Relaxed structures: K2Sb2SeTe3

One point defect at a time was put into K2Sb2SeTe3: Te-on-Se antisite; Sb vacancy (site 1 of 2). The perfect cell has 32 atoms. Its lattice was held, and the atoms relaxed.

K2Sb2SeTe3 (P1), relaxed in PBEsol (our DFT code):
32
Lattice="-7.0746 6.9261 -0.0087 8.9277 2.7619 -6.5406 -10.1171 -3.7644 -6.712" pbc="T T T"
K -1.23 -0.953 -13.239
Te -4.07 2.222 -10.279
Sb -4.281 -0.568 -10.069
Sb -4.826 6.259 -10.033
Te -7.052 -1.052 -9.828
Te -7.597 5.774 -9.791
Te -1.067 5.674 -9.746
K -0.812 2.261 -9.55
K -7.341 2.361 -9.595
Te -4.001 -0.414 -7.052
Te -10.531 -0.314 -7.097
Te 1.984 6.312 -6.971
Te -4.546 6.412 -7.016
Sb -6.775 -0.918 -6.739
K -10.703 3.111 -6.662
Sb -0.789 5.808 -6.658
Sb -7.319 5.908 -6.703
K 2.357 2.912 -6.572
K -4.173 3.012 -6.617
Sb 5.74 5.708 -6.613
Se -13.966 3.464 -6.457
Se -0.906 3.264 -6.367
Se -7.436 3.364 -6.412
Se 5.623 3.164 -6.322
Te -6.468 -0.64 -3.693
Te -7.012 6.186 -3.657
Te -0.483 6.086 -3.612
Sb -0.694 3.297 -3.402
Sb -7.224 3.397 -3.447
Te -3.465 2.812 -3.161
K -3.209 -0.601 -2.965
K -3.754 6.225 -2.928

A neutral Te-on-Se antisite in K2Sb2SeTe3 (P1), 32-atom cell, relaxed in PBEsol (our DFT code):
32
Lattice="-7.0746 6.9261 -0.0087 8.9277 2.7619 -6.5406 -10.1171 -3.7644 -6.712" pbc="T T T"
Te -4.066 2.327 -10.275
Sb -4.295 -0.472 -10.109
Sb -4.838 6.14 -9.998
Te -7.046 -1.026 -9.861
Te -1.041 5.676 -9.727
Te -7.62 5.759 -9.72
K -0.802 2.258 -9.563
K -7.311 2.361 -9.518
Te -4.016 -0.425 -7.076
Te -10.501 -0.328 -7.087
Te -4.518 6.43 -6.959
Te 1.966 6.34 -6.911
Sb -6.766 -1.007 -6.779
K -10.566 3.108 -6.702
K 2.319 2.939 -6.614
K -4.154 3.002 -6.617
Te -13.984 3.137 -6.554
Sb -0.791 5.765 -6.636
Sb -7.293 5.958 -6.639
K 8.711 2.802 -6.452
Se -0.908 3.218 -6.355
Se 5.523 3.312 -6.326
Se -7.375 3.416 -6.348
Te -6.474 -0.768 -3.741
Te -0.423 6.039 -3.596
Te -7.059 6.255 -3.572
Sb -0.67 3.258 -3.378
Sb -7.207 3.463 -3.382
K -3.736 6.259 -3.358
Te -3.457 2.838 -3.137
K -3.254 -0.597 -2.922
Sb -3.188 3.097 -0.088

A neutral Te-on-Se antisite in K2Sb2SeTe3 (P1), 32-atom cell, relaxed in LDA (CP2K):
32
Lattice="-6.9554 6.7534 0.0621 8.8778 2.7288 -6.6088 -9.8168 -3.606 -6.4015" pbc="T T T"
Te -3.847 2.393 -10.021
Sb -4.036 -0.419 -9.853
Sb -4.579 6.096 -9.788
Te -0.9 5.542 -9.649
Te -7.364 5.633 -9.528
K -0.647 2.218 -9.417
K -7.028 2.329 -9.269
Te -3.762 -0.323 -6.805
Te 2.116 6.256 -6.796
Te -10.129 -0.227 -6.701
Te -4.26 6.356 -6.745
Sb -6.536 -0.884 -6.566
K 8.669 2.795 -6.554
K 2.393 2.937 -6.62
Sb -0.662 5.692 -6.572
K -3.961 3.012 -6.497
K -10.267 3.115 -6.458
Sb -7.054 5.88 -6.455
Se 5.543 3.172 -6.363
Te -13.632 3.084 -6.251
Se -0.777 3.138 -6.267
Se -7.125 3.329 -6.152
Te -6.336 -0.588 -3.53
Te -0.394 6.018 -3.534
Te -6.887 6.196 -3.401
Sb -0.595 3.218 -3.319
K -3.637 6.066 -3.27
Te 3.013 2.628 -3.232
Sb -7.004 3.389 -3.214
Te -3.389 2.73 -3.104
K -3.149 -0.606 -2.866
Sb -3.133 3 -0.061

A neutral Sb vacancy (site 1 of 2) in K2Sb2SeTe3 (P1), 32-atom cell, relaxed in PBEsol (our DFT code):
31
Lattice="-7.0746 6.9261 -0.0087 8.9277 2.7619 -6.5406 -10.1171 -3.7644 -6.712" pbc="T T T"
K -8.309 5.601 -12.665
Te -4.202 2.176 -10.215
Sb -4.578 -0.613 -9.986
K -0.742 2.46 -9.993
Sb -4.882 5.95 -9.985
Te -7.378 -0.812 -9.68
Te -1.333 5.928 -9.647
Te -7.549 5.961 -9.262
K -7.465 2.554 -9.049
Te -10.397 -0.517 -7.155
Te -4.078 -0.588 -7.059
Te -3.85 6.412 -6.801
Sb -1.036 6.275 -6.697
K -10.657 2.937 -6.625
K 2.412 2.903 -6.555
K -4.162 2.959 -6.568
Sb 5.871 5.629 -6.595
Sb -6.784 -1.055 -6.403
Se 5.673 3.081 -6.371
Se -13.936 3.214 -6.254
Se -0.818 3.717 -6.327
Se -7.336 1.873 -5.701
Te -7.208 5.98 -5.071
Sb -7.61 3.61 -3.882
Te -0.654 6.594 -3.551
Te -6.3 -0.955 -3.542
Sb -0.632 3.783 -3.519
K -2.961 -0.262 -3.129
Te -3.376 3.118 -3.14
K -4.255 6.431 -3.088
Te -6.173 3.439 -1.494

A neutral Sb vacancy (site 1 of 2) in K2Sb2SeTe3 (P1), 32-atom cell, relaxed in LDA (CP2K):
31
Lattice="-6.9554 6.7534 0.0621 8.8778 2.7288 -6.6088 -9.8168 -3.606 -6.4015" pbc="T T T"
K -7.917 5.572 -12.313
Te -4.022 2.369 -10.026
Sb -4.162 -0.434 -9.747
K -0.686 2.438 -9.71
Te -1.254 5.803 -9.722
Te -6.941 -0.803 -9.487
Sb -4.574 6.073 -9.476
K -7.199 2.513 -8.839
Te -7.301 5.887 -8.832
Te -9.992 -0.524 -6.876
Te -3.696 -0.567 -6.792
Sb -0.909 6.043 -6.715
K -10.345 2.824 -6.491
K -3.941 2.873 -6.493
K 2.469 2.953 -6.542
Te -3.744 6.291 -6.544
Se 5.672 2.988 -6.395
Se -0.742 3.468 -6.428
Sb -6.46 -1.023 -6.246
Se -13.532 3.146 -5.869
Se -7.017 2.049 -5.544
Te -7.076 6.189 -4.763
Sb -7.45 3.717 -3.719
Sb -0.522 3.464 -3.573
Te -0.593 6.3 -3.629
Te -6.268 -0.638 -3.356
Te -3.273 2.977 -3.16
K -2.965 -0.296 -2.978
K -4.125 6.208 -2.798
Te -6.174 3.515 -1.249
Sb -2.994 2.8 -0.158
